Relaxed structures: Au5Cu3

The amount of Ag in Au5Cu3 was varied, by putting it in place of one Cu atom (site 1 of 2) in cells of 32 and 16 atoms. In each cell the atoms and the lattice relaxed.

Au5Cu3 (P4/mmm), relaxed in r2SCAN+SOC:
{"group": "P4/mmm", "cell": {"a": 2.843, "c": 15.039}, "sites": [["Au", "1b", 0, 0, 0.5], ["Au", "2g", 0, 0, 0.2633], ["Au", "2h", 0.5, 0.5, 0.1179], ["Cu", "1a", 0, 0, 0], ["Cu", "2h", 0.5, 0.5, 0.3809]]}

Au5Cu3 (P4/mmm), relaxed in HSE06:
{"group": "P4/mmm", "cell": {"a": 2.823, "c": 15.606}, "sites": [["Au", "1b", 0, 0, 0.5], ["Au", "2g", 0, 0, 0.262], ["Au", "2h", 0.5, 0.5, 0.1186], ["Cu", "1a", 0, 0, 0], ["Cu", "2h", 0.5, 0.5, 0.3801]]}

Ag substituting for Cu (site 1 of 2) in Au5Cu3 (P4/mmm), 8.33% Ag, relaxed in r2SCAN (doubtful: the k-mesh, or the interpolation on it, may be too coarse):
{"group": "I4/mmm", "cell": {"a": 5.823, "c": 29.23}, "sites": [["Ag", "2a", 0, 0, 0], ["Au", "4d", 0, 0.5, 0.25], ["Au", "4e", 0, 0, 0.1291], ["Au", "4e", 0, 0, 0.2552], ["Au", "4e", 0, 0, 0.3624], ["Au", "8g", 0, 0.5, 0.1333], ["Au", "16m", 0.243, 0.243, 0.4387], ["Cu", "2b", 0, 0, 0.5], ["Cu", "4c", 0, 0.5, 0], ["Cu", "16m", 0.2361, 0.2361, 0.1913]]}

Ag substituting for Cu (site 1 of 2) in Au5Cu3 (P4/mmm), 8.33% Ag, relaxed in PBEsol (doubtful: the k-mesh, or the interpolation on it, may be too coarse):
{"group": "I4/mmm", "cell": {"a": 5.761, "c": 29.097}, "sites": [["Ag", "2a", 0, 0, 0], ["Au", "4d", 0, 0.5, 0.25], ["Au", "4e", 0, 0, 0.1292], ["Au", "4e", 0, 0, 0.2546], ["Au", "4e", 0, 0, 0.3636], ["Au", "8g", 0, 0.5, 0.1328], ["Au", "16m", 0.2437, 0.2437, 0.4386], ["Cu", "2b", 0, 0, 0.5], ["Cu", "4c", 0, 0.5, 0], ["Cu", "16m", 0.238, 0.238, 0.1911]]}

Ag substituting for Cu (site 1 of 2) in Au5Cu3 (P4/mmm), 8.33% Ag, relaxed in r2SCAN+SOC (doubtful: the k-mesh, or the interpolation on it, may be too coarse):
{"group": "I4/mmm", "cell": {"a": 5.789, "c": 29.352}, "sites": [["Ag", "2a", 0, 0, 0], ["Au", "4d", 0, 0.5, 0.25], ["Au", "4e", 0, 0, 0.1291], ["Au", "4e", 0, 0, 0.255], ["Au", "4e", 0, 0, 0.3627], ["Au", "8g", 0, 0.5, 0.1331], ["Au", "16m", 0.2433, 0.2433, 0.4386], ["Cu", "2b", 0, 0, 0.5], ["Cu", "4c", 0, 0.5, 0], ["Cu", "16m", 0.2368, 0.2368, 0.1913]]}

Ag substituting for Cu (site 1 of 2) in Au5Cu3 (P4/mmm), 16.7% Ag, relaxed in r2SCAN:
{"group": "I4/mmm", "cell": {"a": 4.055, "c": 30.507}, "sites": [["Ag", "2a", 0, 0, 0], ["Au", "4e", 0, 0, 0.1345], ["Au", "4e", 0, 0, 0.25], ["Au", "4e", 0, 0, 0.3653], ["Au", "8g", 0, 0.5, 0.0637], ["Cu", "2b", 0, 0, 0.5], ["Cu", "8g", 0, 0.5, 0.1919]]}

Ag substituting for Cu (site 1 of 2) in Au5Cu3 (P4/mmm), 16.7% Ag, relaxed in PBEsol:
{"group": "I4/mmm", "cell": {"a": 4.014, "c": 30.323}, "sites": [["Ag", "2a", 0, 0, 0], ["Au", "4e", 0, 0, 0.1338], ["Au", "4e", 0, 0, 0.2499], ["Au", "4e", 0, 0, 0.3659], ["Au", "8g", 0, 0.5, 0.0637], ["Cu", "2b", 0, 0, 0.5], ["Cu", "8g", 0, 0.5, 0.1917]]}

Ag substituting for Cu (site 1 of 2) in Au5Cu3 (P4/mmm), 16.7% Ag, relaxed in r2SCAN+SOC:
{"group": "I4/mmm", "cell": {"a": 4.03, "c": 30.651}, "sites": [["Ag", "2a", 0, 0, 0], ["Au", "4e", 0, 0, 0.1343], ["Au", "4e", 0, 0, 0.25], ["Au", "4e", 0, 0, 0.3655], ["Au", "8g", 0, 0.5, 0.0638], ["Cu", "2b", 0, 0, 0.5], ["Cu", "8g", 0, 0.5, 0.1918]]}

Ag substituting for Cu (site 1 of 2) in Au5Cu3 (P4/mmm), 16.7% Ag, relaxed in HSE06:
{"group": "I4/mmm", "cell": {"a": 4.041, "c": 31.134}, "sites": [["Ag", "2a", 0, 0, 0], ["Au", "4e", 0, 0, 0.1334], ["Au", "4e", 0, 0, 0.2499], ["Au", "4e", 0, 0, 0.3662], ["Au", "8g", 0, 0.5, 0.0639], ["Cu", "2b", 0, 0, 0.5], ["Cu", "8g", 0, 0.5, 0.1914]]}
